Monoclinic Ta2Nb4As3Bi3 from first principles

Ta2Nb4As3Bi3 was built from Ta2Nb4As3P3 (Cm; itself made from NbP by substitution) by replacing P by Bi.

Method
VASP relaxed the cell in r2SCAN, with PBE PAW potentials (As, Nb_sv, Ta_pv, Bi_d), a 520 eV cutoff, Gaussian smearing of 0.1 eV. That geometry also served for the hybrid HSE06 (VASP). A copy was also relaxed with PBEsol (VASP).

Computing times, on virtual CPUs of a shared Intel Xeon server
Method | k-points | One run
r2SCAN (VASP) | 10×10×3 | not given
r2SCAN (GPAW) | 10×10×3 | 15 min on 8 CPUs
PBEsol (VASP) | 10×10×3 | not given
HSE06 (VASP) | 10×10×4 | not given
One run is the wall time to compute the 12-atom cell from scratch, at fixed geometry with those k-points, plus any analysis of its bands, orbitals and charges, which differs between methods. HSE06 (VASP) takes its exact exchange from every second k-point along each axis.

HSE06 tends to make a metal's bands too wide and its moments too large, so a GGA is often nearer to measurement. The density of states is a broadened average over interpolated bands, and can be 20% or more from the value at the Fermi level itself.

Structure
data_Ta2Nb4As3Bi3
_symmetry_space_group_name_H-M 'Cm'
_symmetry_Int_Tables_number 8
_cell_length_a 12.895
_cell_length_b 3.609
_cell_length_c 10.887
_cell_angle_alpha 90
_cell_angle_beta 106.37
_cell_angle_gamma 90
loop_
_atom_site_label
_atom_site_fract_x
_atom_site_fract_y
_atom_site_fract_z
Bi1 0.0853 0 0.0284
Bi2 0.0836 0 0.3604
Bi3 0.0839 0 0.6953
As1 0.8318 0 0.1105
As2 0.8323 0 0.4445
As3 0.8314 0 0.7772
Nb1 0.2655 0 0.256
Nb2 0.4849 0 0.4948
Nb3 0.2639 0 0.5874
Nb4 0.4838 0 0.8292
Ta1 0.4827 0 0.1595
Ta2 0.2665 0 0.922

Stability
At 0 K, the machine-learned potential PET-OMAD-S finds no imaginary vibration in a supercell of 48 atoms.

Properties
Method | Formation energy (eV/atom) | Volume per atom (Å³) | Density of states within 0.4 eV of E_F (states/eV per atom)
r2SCAN | −0.147 | 20.25 | 0.41
HSE06 | n/a | n/a | 0.29
PBEsol | −0.140 | 19.76 | 0.41

It has no band gap in r2SCAN, and the states at the Fermi level are mainly Nb d and Ta d. It has none in HSE06 either.